Relaxed structures: Au3In

Films of Au3In with (100) faces were cut to different thicknesses. Each has the bulk's composition, and bare surfaces. The in-plane lattice was held at the bulk's, and all atoms relaxed.

The (100) surface of Au3In (Pmmn), 4.7 Å film, relaxed in PBEsol (Quantum ESPRESSO):
8
Lattice="5.9016 0 0 0 5.1468 0 0 0 15.3504" pbc="T T F"
In 2.951 1.691 6.387
Au 0 1.729 6.494
Au 1.434 4.278 6.464
Au 4.468 4.278 6.464
Au 1.517 0.869 8.887
Au 4.384 0.869 8.887
Au 2.951 3.418 8.857
In 0 3.456 8.963
